Relaxed structures: VAu15Cu16

A second V atom was put on Au sites at different distances from the first, in V-doped AuCu. All runs used one cell of 32 atoms, in which the atoms and the lattice relaxed.

VAu15Cu16 (I4/mmm), spin-polarized, relaxed in r2SCAN:
{"group": "I4/mmm", "cell": {"a": 8.112, "c": 14.071}, "sites": [["Au", "2a", 0, 0, 0], ["Au", "4c", 0, 0.5, 0], ["Au", "4d", 0, 0.5, 0.25], ["Au", "4e", 0, 0, 0.2526], ["Au", "8f", 0.25, 0.25, 0.25], ["Au", "8h", 0.2454, 0.2454, 0.5], ["Cu", "16n", 0, 0.2478, 0.1242], ["Cu", "16n", 0, 0.2497, 0.3749], ["V", "2b", 0, 0, 0.5]]}

VAu15Cu16 (I4/mmm), spin-polarized, relaxed in PBEsol:
{"group": "I4/mmm", "cell": {"a": 7.953, "c": 14.3}, "sites": [["Au", "2a", 0, 0, 0], ["Au", "4c", 0, 0.5, 0], ["Au", "4d", 0, 0.5, 0.25], ["Au", "4e", 0, 0, 0.2499], ["Au", "8f", 0.25, 0.25, 0.25], ["Au", "8h", 0.2449, 0.2449, 0.5], ["Cu", "16n", 0, 0.247, 0.375], ["Cu", "16n", 0, 0.2485, 0.1238], ["V", "2b", 0, 0, 0.5]]}

VAu7Cu8 (Fmmm), close pair, relaxed in r2SCAN:
{"group": "Fmmm", "cell": {"a": 11.127, "b": 11.266, "c": 14.676}, "sites": [["Au", "8g", 0.1333, 0, 0], ["Au", "16l", 0.1258, 0.25, 0.25], ["Au", "16n", 0.1256, 0, 0.2469], ["Au", "16o", 0.1245, 0.2437, 0.5], ["Cu", "16m", 0, 0.1235, 0.1214], ["Cu", "16m", 0, 0.1246, 0.3704], ["Cu", "32p", 0.2459, 0.1218, 0.3773], ["V", "8g", 0.0924, 0, 0.5]]}

VAu7Cu8 (Fmmm), close pair, relaxed in PBEsol:
{"group": "Fmmm", "cell": {"a": 11.017, "b": 11.145, "c": 14.645}, "sites": [["Au", "8g", 0.1325, 0, 0], ["Au", "16l", 0.1254, 0.25, 0.25], ["Au", "16n", 0.1255, 0, 0.2472], ["Au", "16o", 0.1245, 0.2437, 0.5], ["Cu", "16m", 0, 0.1231, 0.3718], ["Cu", "16m", 0, 0.1238, 0.1215], ["Cu", "32p", 0.2465, 0.1224, 0.3771], ["V", "8g", 0.0991, 0, 0.5]]}

VAu7Cu8 (I4/mmm), middle pair, spin-polarized, relaxed in r2SCAN:
{"group": "I4/mmm", "cell": {"a": 8.199, "c": 13.698}, "sites": [["Au", "4e", 0, 0, 0.357], ["Au", "8g", 0, 0.5, 0.1081], ["Au", "16m", 0.2451, 0.2451, 0.126], ["Cu", "8i", 0, 0.2247, 0], ["Cu", "8j", 0, 0.2261, 0.5], ["Cu", "16n", 0, 0.2707, 0.2516], ["V", "4e", 0, 0, 0.1407]]}

VAu7Cu8 (I4/mmm), middle pair, spin-polarized, relaxed in PBEsol:
{"group": "I4/mmm", "cell": {"a": 8.102, "c": 13.659}, "sites": [["Au", "4e", 0, 0, 0.3569], ["Au", "8g", 0, 0.5, 0.1082], ["Au", "16m", 0.245, 0.245, 0.1259], ["Cu", "8i", 0, 0.2244, 0], ["Cu", "8j", 0, 0.2261, 0.5], ["Cu", "16n", 0, 0.269, 0.2512], ["V", "4e", 0, 0, 0.1399]]}

VAu7Cu8 (C2/m), far pair, spin-polarized, relaxed in r2SCAN:
{"group": "C2/m", "cell": {"a": 9.12, "b": 11.372, "c": 4.559, "beta": 103.09}, "sites": [["Au", "2b", 0, 0.5, 0], ["Au", "4f", 0.25, 0.25, 0.5], ["Au", "4g", 0, 0.2449, 0], ["Au", "4i", 0.2436, 0, 0.4934], ["Cu", "4h", 0, 0.1235, 0.5], ["Cu", "4h", 0, 0.3771, 0.5], ["Cu", "8j", 0.2483, 0.3764, 0.0006], ["V", "2a", 0, 0, 0]]}

VAu7Cu8 (C2/m), far pair, spin-polarized, relaxed in PBEsol:
{"group": "C2/m", "cell": {"a": 9.111, "b": 11.179, "c": 4.55, "beta": 104.24}, "sites": [["Au", "2b", 0, 0.5, 0], ["Au", "4f", 0.25, 0.25, 0.5], ["Au", "4g", 0, 0.2444, 0], ["Au", "4i", 0.2451, 0, 0.4889], ["Cu", "4h", 0, 0.1213, 0.5], ["Cu", "4h", 0, 0.3763, 0.5], ["Cu", "8j", 0.25, 0.1228, 0.9958], ["V", "2a", 0, 0, 0]]}
